Relaxed structures: BaSi2

In BaSi2, one Si atom in 16 was replaced by Na, Nb or Re. All runs used one cell of 24 atoms, in which the atoms and the lattice relaxed.

Na substituting for Si in BaSi2 (P4332), 1 in 16, relaxed in r2SCAN (VASP):
{"group": "R3", "cell": {"a": 9.726, "c": 23.1}, "sites": [["Ba", "3a", 0, 0, 0.438], ["Ba", "3a", 0, 0, 0.9364], ["Ba", "9b", 0.0032, 0.2529, 0.1856], ["Ba", "9b", 0.0777, 0.4049, 0.3533], ["Na", "3a", 0, 0, 0.7933], ["Si", "3a", 0, 0, 0.0816], ["Si", "3a", 0, 0, 0.2895], ["Si", "3a", 0, 0, 0.5915], ["Si", "9b", 0.0495, 0.7782, 0.5716], ["Si", "9b", 0.0571, 0.6045, 0.7344], ["Si", "9b", 0.0849, 0.7214, 0.4736], ["Si", "9b", 0.1149, 0.7244, 0.9714]]}

Na substituting for Si in BaSi2 (P4332), 1 in 16, relaxed in PBEsol (VASP):
{"group": "R3", "cell": {"a": 9.616, "c": 22.891}, "sites": [["Ba", "3a", 0, 0, 0.4368], ["Ba", "3a", 0, 0, 0.9382], ["Ba", "9b", 0.0039, 0.254, 0.1856], ["Ba", "9b", 0.0795, 0.4046, 0.3531], ["Na", "3a", 0, 0, 0.7939], ["Si", "3a", 0, 0, 0.0831], ["Si", "3a", 0, 0, 0.2883], ["Si", "3a", 0, 0, 0.5916], ["Si", "9b", 0.0517, 0.7792, 0.5719], ["Si", "9b", 0.0564, 0.603, 0.7346], ["Si", "9b", 0.0866, 0.7241, 0.4733], ["Si", "9b", 0.1164, 0.7268, 0.9709]]}

Nb substituting for Si in BaSi2 (P4332), 1 in 16, spin-polarized, relaxed in r2SCAN (VASP):
{"group": "R3", "cell": {"a": 9.648, "c": 23.288}, "sites": [["Ba", "3a", 0, 0, 0.437], ["Ba", "3a", 0, 0, 0.939], ["Ba", "9b", 0.0034, 0.2531, 0.6862], ["Ba", "9b", 0.0108, 0.2562, 0.1881], ["Nb", "3a", 0, 0, 0.7975], ["Si", "3a", 0, 0, 0.0829], ["Si", "3a", 0, 0, 0.29], ["Si", "3a", 0, 0, 0.5847], ["Si", "9b", 0.0536, 0.7781, 0.5698], ["Si", "9b", 0.0539, 0.5995, 0.7345], ["Si", "9b", 0.0906, 0.705, 0.4731], ["Si", "9b", 0.1137, 0.7224, 0.9713]]}

Nb substituting for Si in BaSi2 (P4332), 1 in 16, spin-polarized, relaxed in PBEsol (VASP):
{"group": "R3", "cell": {"a": 9.539, "c": 23.015}, "sites": [["Ba", "3a", 0, 0, 0.4368], ["Ba", "3a", 0, 0, 0.9382], ["Ba", "9b", 0.0037, 0.2522, 0.6866], ["Ba", "9b", 0.012, 0.2576, 0.1882], ["Nb", "3a", 0, 0, 0.7965], ["Si", "3a", 0, 0, 0.0837], ["Si", "3a", 0, 0, 0.2892], ["Si", "3a", 0, 0, 0.5851], ["Si", "9b", 0.0531, 0.5976, 0.7346], ["Si", "9b", 0.0555, 0.779, 0.5701], ["Si", "9b", 0.0916, 0.7054, 0.473], ["Si", "9b", 0.1145, 0.7237, 0.971]]}

Re substituting for Si in BaSi2 (P4332), 1 in 16, spin-polarized, relaxed in r2SCAN (VASP):
{"group": "R3", "cell": {"a": 9.578, "c": 23.166}, "sites": [["Ba", "3a", 0, 0, 0.4359], ["Ba", "3a", 0, 0, 0.9315], ["Ba", "9b", 0.0065, 0.2559, 0.1889], ["Ba", "9b", 0.0116, 0.2483, 0.6891], ["Re", "3a", 0, 0, 0.7994], ["Si", "3a", 0, 0, 0.0826], ["Si", "3a", 0, 0, 0.2909], ["Si", "3a", 0, 0, 0.5813], ["Si", "9b", 0.0521, 0.7771, 0.5689], ["Si", "9b", 0.0528, 0.6005, 0.7353], ["Si", "9b", 0.1055, 0.7042, 0.472], ["Si", "9b", 0.1108, 0.7176, 0.972]]}

Re substituting for Si in BaSi2 (P4332), 1 in 16, spin-polarized, relaxed in PBEsol (VASP):
{"group": "R3", "cell": {"a": 9.476, "c": 22.881}, "sites": [["Ba", "3a", 0, 0, 0.436], ["Ba", "3a", 0, 0, 0.9314], ["Ba", "9b", 0.0069, 0.257, 0.189], ["Ba", "9b", 0.0127, 0.2478, 0.6893], ["Re", "3a", 0, 0, 0.7993], ["Si", "3a", 0, 0, 0.0829], ["Si", "3a", 0, 0, 0.2902], ["Si", "3a", 0, 0, 0.5818], ["Si", "9b", 0.0517, 0.5975, 0.7356], ["Si", "9b", 0.0533, 0.7775, 0.5689], ["Si", "9b", 0.1045, 0.7048, 0.4717], ["Si", "9b", 0.1119, 0.7196, 0.9717]]}
